Relaxed structures: SrCO3

Films of SrCO3 with (110) faces were cut to different thicknesses. Each has the bulk's composition, and bare surfaces. Indices refer to the conventional cell of the ordered crystal (Ama2). The in-plane lattice was held at the bulk's, and all atoms relaxed.

SrCO3 (Ama2), relaxed in r2SCAN+D4:
{"group": "Ama2", "cell": {"a": 8.931, "b": 6.616, "c": 4.68}, "sites": [["C", "4b", 0.25, 0.1458, 0.4092], ["O", "4b", 0.25, 0.1278, 0.1361], ["O", "8c", 0.1233, 0.1567, 0.5404], ["Sr", "4a", 0, 0, 0.9833]]}

The (110) surface of SrCO3 (Ama2), 5.4 Å film, relaxed in r2SCAN:
20
Lattice="11.155 0 0 0 4.7009 0 0 0 17.9841" pbc="T T F"
O 1.545 3.733 6.235
O 0.238 2.094 7.038
C 1.313 2.782 7.027
Sr 3.243 0.174 7.591
O 5.562 3.816 7.656
O 2.249 2.484 7.939
C 5.888 2.718 8.194
O 5.137 1.705 8.27
Sr 9.562 2.669 8.348
O 7.085 2.651 8.774
O 9.152 0.301 9.21
Sr 6.676 0.319 9.636
O 11.101 4.055 9.714
C 10.35 0.368 9.79
O 2.834 0.134 10.045
O 10.676 1.466 10.328
Sr 1.839 2.524 10.393
O 4.845 4.445 10.946
C 3.77 0.431 10.957
O 3.537 1.383 11.749

The (110) surface of SrCO3 (Ama2), 5.4 Å film, relaxed in PBEsol:
20
Lattice="11.1352 0 0 0 4.6871 0 0 0 17.9841" pbc="T T F"
O 1.576 3.743 6.242
O 0.203 2.152 7.046
C 1.307 2.796 7.034
Sr 3.249 0.159 7.607
O 5.553 3.803 7.634
O 2.239 2.459 7.946
O 5.141 1.671 8.215
C 5.886 2.696 8.159
Sr 9.547 2.645 8.402
O 7.081 2.63 8.751
O 9.128 0.287 9.233
Sr 6.662 0.301 9.582
C 10.323 0.352 9.825
O 11.068 4.015 9.77
O 2.835 0.116 10.039
O 10.656 1.459 10.35
Sr 1.824 2.503 10.377
O 4.871 4.495 10.938
C 3.767 0.452 10.95
O 3.498 1.4 11.742

The (110) surface of SrCO3 (Ama2), 5.4 Å film, relaxed in r2SCAN+D4:
20
Lattice="11.1136 0 0 0 4.6795 0 0 0 17.9841" pbc="T T F"
O 1.521 3.708 6.232
O 0.24 2.047 7.031
C 1.301 2.755 7.025
Sr 3.221 0.174 7.589
O 5.541 3.811 7.66
O 2.238 2.476 7.942
C 5.859 2.717 8.211
O 5.1 1.711 8.306
Sr 9.526 2.667 8.326
O 7.059 2.648 8.788
O 9.119 0.308 9.197
Sr 6.652 0.328 9.658
O 11.078 4.051 9.679
C 10.319 0.377 9.773
O 2.826 0.136 10.042
O 10.636 1.471 10.324
Sr 1.843 2.514 10.395
C 3.763 0.415 10.959
O 4.824 4.386 10.953
O 3.543 1.368 11.752

The (110) surface of SrCO3 (Ama2), 5.4 Å film, relaxed in HSE06:
20
Lattice="11.2068 0 0 0 4.7411 0 0 0 17.9841" pbc="T T F"
O 1.646 3.777 6.237
O 0.22 2.256 7.032
C 1.342 2.848 7.026
Sr 3.305 0.172 7.595
O 5.6 3.812 7.658
O 2.246 2.486 7.935
O 5.238 1.669 8.143
C 5.95 2.706 8.148
Sr 9.606 2.664 8.394
O 7.12 2.649 8.763
O 9.193 0.278 9.221
Sr 6.707 0.294 9.59
C 10.363 0.335 9.836
O 11.076 4.04 9.841
O 2.861 0.116 10.049
O 10.713 1.441 10.326
Sr 1.801 2.543 10.39
C 3.764 0.477 10.958
O 4.886 4.626 10.952
O 3.461 1.407 11.747

The (110) surface of SrCO3 (Ama2), 8.0 Å film, relaxed in r2SCAN:
30
Lattice="11.155 0 0 0 4.7009 0 0 0 20.6612" pbc="T T F"
O 0.322 3.299 6.71
O 2.506 3.022 7.232
C 1.261 2.688 7.291
O 5.488 2.115 7.399
Sr 3.609 0.576 7.721
O 0.972 1.64 8.055
Sr 9.61 2.406 8.074
C 6.085 2.85 8.231
O 5.61 3.995 8.601
O 7.236 2.481 8.758
O 9.458 4.686 9.033
C 10.289 0.342 9.961
O 4.066 1.528 10.194
Sr 7.107 0.305 10.331
Sr 1.529 2.308 10.331
O 2.983 4.305 10.283
O 0.075 4.305 10.378
O 10.148 1.528 10.467
C 3.924 0.342 10.7
O 4.755 4.686 11.628
O 6.978 2.481 11.904
O 8.604 3.995 12.06
C 8.129 2.85 12.43
O 2.086 1.64 12.607
Sr 4.604 2.406 12.588
Sr 10.605 0.576 12.94
O 8.726 2.115 13.262
C 1.797 2.688 13.371
O 0.553 3.022 13.429
O 2.736 3.299 13.951

The (110) surface of SrCO3 (Ama2), 8.0 Å film, relaxed in PBEsol:
30
Lattice="11.1352 0 0 0 4.6871 0 0 0 20.6612" pbc="T T F"
O 0.296 3.285 6.735
O 2.501 3.021 7.208
C 1.257 2.682 7.298
O 5.467 2.091 7.429
Sr 3.596 0.576 7.738
O 0.989 1.633 8.077
Sr 9.6 2.399 8.111
C 6.074 2.839 8.247
O 5.602 3.992 8.611
O 7.235 2.476 8.769
O 9.444 4.674 9.046
C 10.28 0.341 9.976
O 4.037 1.538 10.189
Sr 7.094 0.296 10.331
Sr 1.527 2.308 10.331
O 2.976 4.281 10.253
O 0.077 4.281 10.408
O 10.151 1.538 10.473
C 3.909 0.341 10.685
O 4.744 4.674 11.615
O 6.953 2.476 11.893
O 8.587 3.992 12.051
C 8.115 2.839 12.414
Sr 4.588 2.399 12.55
O 2.064 1.633 12.584
Sr 10.592 0.576 12.923
O 8.722 2.091 13.232
C 1.796 2.682 13.363
O 0.552 3.021 13.453
O 2.757 3.285 13.926

The (110) surface of SrCO3 (Ama2), 8.0 Å film, relaxed in r2SCAN+D4:
30
Lattice="11.1136 0 0 0 4.6795 0 0 0 20.6612" pbc="T T F"
O 0.313 3.294 6.715
O 2.495 3.009 7.235
C 1.25 2.678 7.293
O 5.47 2.111 7.381
Sr 3.59 0.577 7.716
O 0.96 1.628 8.054
Sr 9.564 2.384 8.068
C 6.057 2.838 8.227
O 5.579 3.979 8.602
O 7.202 2.464 8.763
O 9.423 4.654 9.04
C 10.249 0.341 9.968
O 4.065 1.527 10.19
Sr 7.081 0.299 10.331
Sr 1.524 2.286 10.331
O 2.962 4.294 10.275
O 0.085 4.294 10.386
O 10.096 1.527 10.471
C 3.912 0.341 10.693
O 4.738 4.654 11.622
O 6.959 2.464 11.898
O 8.583 3.979 12.059
C 8.104 2.838 12.434
O 2.087 1.628 12.607
Sr 4.597 2.384 12.593
Sr 10.571 0.577 12.945
O 8.691 2.111 13.28
C 1.797 2.678 13.368
O 0.553 3.009 13.426
O 2.734 3.294 13.947

The (110) surface of SrCO3 (Ama2), 10.7 Å film, relaxed in r2SCAN:
40
Lattice="11.155 0 0 0 4.7009 0 0 0 23.3384" pbc="T T F"
O 0.548 3.409 6.801
O 2.725 2.866 6.982
C 1.478 2.709 7.29
Sr 3.497 0.461 7.709
O 5.673 3.925 7.996
O 1.203 1.786 8.193
Sr 9.84 2.677 8.276
C 6.046 2.805 8.472
O 5.226 1.867 8.764
O 7.317 2.634 8.752
O 9.43 0.313 8.937
C 10.36 0.347 9.848
Sr 6.968 0.386 9.993
O 11.097 4.033 10.049
O 3.033 0.074 10.162
O 10.496 1.412 10.548
Sr 1.791 2.439 10.56
C 3.912 0.366 11.092
O 4.917 4.307 11.3
O 8.453 3.79 11.572
O 3.736 1.44 11.766
O 7.273 1.956 12.038
C 8.278 2.717 12.247
Sr 10.398 0.088 12.778
O 1.694 3.763 12.791
O 9.156 2.424 13.176
O 1.092 1.682 13.289
Sr 5.221 2.737 13.345
C 1.829 2.697 13.49
O 2.759 2.664 14.401
O 4.873 0.283 14.587
O 6.964 4.217 14.575
C 6.143 0.454 14.867
Sr 2.35 0.326 15.062
O 10.986 4.136 15.145
O 6.516 1.575 15.342
Sr 8.693 2.812 15.629
C 10.712 0.359 16.048
O 9.465 0.515 16.357
O 0.487 1.058 16.537

The (110) surface of SrCO3 (Ama2), 10.7 Å film, relaxed in PBEsol:
40
Lattice="11.1352 0 0 0 4.6871 0 0 0 23.3384" pbc="T T F"
O 0.524 3.363 6.811
O 2.722 2.873 7.02
C 1.471 2.691 7.317
Sr 3.498 0.465 7.749
O 5.671 3.927 8.02
O 1.209 1.764 8.227
Sr 9.83 2.663 8.306
C 6.049 2.799 8.487
O 5.23 1.849 8.765
O 7.321 2.631 8.776
O 9.413 0.309 8.942
C 10.345 0.338 9.856
Sr 6.958 0.39 9.995
O 11.075 4 10.058
O 3.024 0.078 10.172
O 10.492 1.406 10.556
Sr 1.785 2.431 10.567
C 3.909 0.382 11.098
O 4.922 4.313 11.308
O 8.44 3.807 11.572
O 3.728 1.464 11.766
O 7.246 1.97 12.03
C 8.259 2.725 12.24
Sr 10.383 0.088 12.771
O 1.677 3.749 12.782
O 9.144 2.422 13.166
O 1.093 1.656 13.28
Sr 5.21 2.734 13.344
C 1.823 2.681 13.483
O 2.756 2.653 14.396
O 4.847 0.288 14.562
O 6.938 4.193 14.574
C 6.12 0.455 14.851
Sr 2.338 0.319 15.033
O 10.96 4.108 15.111
O 6.497 1.583 15.318
Sr 8.67 2.809 15.589
C 10.698 0.347 16.022
O 9.446 0.529 16.318
O 0.508 1.019 16.528

The (110) surface of SrCO3 (Ama2), 10.7 Å film, relaxed in r2SCAN+D4:
40
Lattice="11.1136 0 0 0 4.6795 0 0 0 23.3384" pbc="T T F"
O 0.544 3.417 6.814
O 2.714 2.843 6.973
C 1.468 2.703 7.293
Sr 3.473 0.456 7.71
O 5.645 3.91 7.993
O 1.189 1.781 8.196
Sr 9.795 2.669 8.279
C 6.011 2.793 8.482
O 5.186 1.864 8.788
O 7.281 2.619 8.762
O 9.385 0.315 8.946
C 10.315 0.352 9.857
Sr 6.938 0.382 10.001
O 11.058 4.021 10.055
O 3.015 0.065 10.159
O 10.444 1.416 10.558
Sr 1.783 2.421 10.562
C 3.894 0.353 11.089
O 4.897 4.268 11.295
O 8.423 3.762 11.57
O 3.721 1.423 11.769
O 7.247 1.928 12.044
C 8.251 2.692 12.249
Sr 10.362 0.081 12.776
O 1.701 3.756 12.781
O 9.129 2.405 13.179
O 1.086 1.681 13.284
Sr 5.206 2.722 13.337
C 1.829 2.691 13.482
O 2.76 2.655 14.393
O 4.863 0.279 14.576
O 6.959 4.204 14.551
C 6.133 0.453 14.856
Sr 2.349 0.329 15.059
O 10.956 4.121 15.142
O 6.499 1.57 15.345
Sr 8.671 2.796 15.629
C 10.676 0.363 16.045
O 9.431 0.504 16.365
O 0.487 1.077 16.524

The (110) surface of SrCO3 (Ama2), 10.7 Å film, relaxed in HSE06:
40
Lattice="11.2068 0 0 0 4.7411 0 0 0 23.3384" pbc="T T F"
O 0.564 3.346 6.749
O 2.758 2.933 6.971
C 1.524 2.719 7.265
Sr 3.577 0.475 7.708
O 5.759 3.954 8.006
O 1.288 1.81 8.184
Sr 9.926 2.683 8.252
C 6.144 2.827 8.44
O 5.338 1.87 8.68
O 7.403 2.662 8.732
O 9.526 0.306 8.907
C 10.441 0.32 9.823
Sr 7.027 0.405 9.984
O 11.142 4.029 10.032
O 3.079 0.097 10.165
O 10.6 1.376 10.519
Sr 1.808 2.477 10.554
C 3.949 0.41 11.084
O 4.955 4.406 11.311
O 8.48 3.863 11.605
O 3.767 1.493 11.733
O 7.292 2.035 12.028
C 8.297 2.78 12.254
Sr 10.439 0.106 12.784
O 1.647 3.747 12.819
O 9.167 2.468 13.174
O 1.104 1.658 13.306
Sr 5.219 2.775 13.354
C 1.805 2.691 13.516
O 2.721 2.677 14.432
O 4.843 0.291 14.606
O 6.909 4.24 14.658
C 6.103 0.456 14.898
Sr 2.321 0.312 15.087
O 10.958 4.181 15.154
O 6.488 1.583 15.333
Sr 8.67 2.846 15.631
C 10.723 0.348 16.073
O 9.488 0.563 16.367
O 0.475 0.975 16.589
